Relaxed structures: WMo2SnTe8

Sheets with different numbers of (001) layers were taken from layered WMo2SnTe8, stacked as in the bulk. Indices refer to the conventional cell of the ordered crystal (Pm). Each sheet stands free in vacuum, and its atoms and in-plane lattice relaxed.

A sheet of WMo2SnTe8 (Pm), 1 layer, relaxed in PBE+D3(BJ) (VASP):
12
Lattice="6.2768 0 0 0 3.506 0 0 0 24.2321" pbc="T T F"
Te 4.342 1.753 6.462
Te 1.77 0 6.984
W 4.094 0 8.616
Sn 0.085 1.753 8.907
Te 2.683 1.753 10.242
Te 5.344 0 11.2
Te 1.987 0 13.626
Te 5.084 1.753 14.284
Mo 2.619 1.753 15.586
Mo 0.366 0 15.81
Te 4.174 0 17.166
Te 1.005 1.753 17.765

A sheet of WMo2SnTe8 (Pm), 2 layers, relaxed in PBE+D3(BJ) (VASP):
24
Lattice="6.2913 0 0 0 3.5095 0 0 0 38.0183" pbc="T T F"
Te 4.209 1.755 6.444
Te 1.636 0 6.962
W 3.956 0 8.598
Sn 6.234 1.755 8.873
Te 2.543 1.755 10.21
Te 5.237 0 11.167
Te 1.949 0 13.579
Te 5.062 1.755 14.236
Mo 2.592 1.755 15.537
Mo 0.33 0 15.76
Te 4.15 0 17.076
Te 0.975 1.755 17.712
Te 4.617 1.755 20.294
Te 2.07 0 20.842
W 4.375 0 22.459
Sn 0.351 1.755 22.728
Te 2.964 1.755 24.072
Te 5.642 0 25.032
Te 2.362 0 27.444
Te 5.474 1.755 28.11
Mo 3.003 1.755 29.402
Mo 0.746 0 29.629
Te 4.562 0 30.981
Te 1.39 1.755 31.581
